Relaxed structures: SiC

In SiC, every Si atom was replaced by Ti, Sn, Hf or W. Each began in the structure of SiC, and the atoms and the lattice relaxed within its symmetry.

SiC (F-43m), relaxed in LDA (VASP):
{"group": "F-43m", "cell": {"a": 4.34}, "sites": [["C", "4a", 0, 0, 0], ["Si", "4c", 0.25, 0.25, 0.25]]}

TiC (F-43m), relaxed in LDA (VASP):
{"group": "F-43m", "cell": {"a": 4.652}, "sites": [["C", "4a", 0, 0, 0], ["Ti", "4c", 0.25, 0.25, 0.25]]}

SnC (F-43m), relaxed in LDA (VASP):
{"group": "F-43m", "cell": {"a": 5.001}, "sites": [["C", "4a", 0, 0, 0], ["Sn", "4c", 0.25, 0.25, 0.25]]}

HfC (F-43m), relaxed in LDA (VASP):
{"group": "F-43m", "cell": {"a": 4.961}, "sites": [["C", "4a", 0, 0, 0], ["Hf", "4c", 0.25, 0.25, 0.25]]}

WC (F-43m), unstable to distortion according to a learned potential, relaxed in LDA (VASP):
{"group": "F-43m", "cell": {"a": 4.647}, "sites": [["C", "4a", 0, 0, 0], ["W", "4c", 0.25, 0.25, 0.25]]}
